Ta2MoCo8Ni (P3m1)

The starting structure is that of TaCo3 (P3m1), with 1/3 of the Ta replaced by Mo and 1/9 of the Co replaced by Ni in one ordered arrangement.

Method
We optimised the atoms and lattice with plane-wave r2SCAN in VASP, keeping the symmetry. We then ran SOGGA (VASP) on the result. For comparison we relaxed it with PBEsol (VASP) and the machine-learned potential PET-OMat-S.

Computing times, on virtual CPUs of a shared Intel Xeon server
Method | k-points | One run
r2SCAN (VASP) | 8×8×4 | not given
r2SCAN (GPAW) | 8×8×4 | 17 min on 8 CPUs
PBEsol (VASP) | 8×8×4 | not given
SOGGA (VASP) | 8×8×4 | not given
PET-OMat-S | n/a | under 1 s on 1 CPU
One run is the wall time to compute the 12-atom cell from scratch, at fixed geometry with those k-points, plus any analysis of its bands, orbitals and charges, which differs between methods.

r2SCAN tends to overstate a metal's moments. SOGGA is a GGA for solids, which keeps the gradient expansion to second order. The density of states is a broadened average over interpolated bands, and can be 20% or more from the value at the Fermi level itself. The spins were started parallel, and another order may lie lower.

Properties
Property | r2SCAN | PBEsol | PET-OMat-S | SOGGA
Formation energy (eV/atom) | −0.019 | −0.117 | −0.083 | n/a
Spin moment per atom (μB) | 1.16 | 0.33 | n/a | 0.49
Volume per atom (Å³) | 12.29 | 11.62 | 12.09 | n/a
Bulk modulus (GPa) | n/a | n/a | 198 | n/a
Density of states within 0.4 eV of E_F (states/eV per atom) | 1.08 | 1.34 | n/a | 1.42

It has no band gap in r2SCAN, and the states at the Fermi level are mainly Co d.

Stability
At 0 K, PET-OMat-S finds it unstable, with imaginary vibration at the zone centre (down to 42i cm⁻¹).

Structure
data_Ta2MoCo8Ni
_symmetry_space_group_name_H-M 'P3m1'
_symmetry_Int_Tables_number 156
_cell_length_a 4.674
_cell_length_b 4.674
_cell_length_c 7.793
_cell_angle_alpha 90
_cell_angle_beta 90
_cell_angle_gamma 120
loop_
_atom_site_label
_atom_site_fract_x
_atom_site_fract_y
_atom_site_fract_z
Co1 0.3333 0.6667 0.5015
Co2 0.5041 0.0082 0.7449
Co3 0.163 0.3259 0.2546
Co4 0 0 0.5635
Ni1 0.3333 0.6667 0.9992
Mo1 0.6667 0.3333 0.439
Ta1 0.6667 0.3333 0.0769
Ta2 0 0 0.9214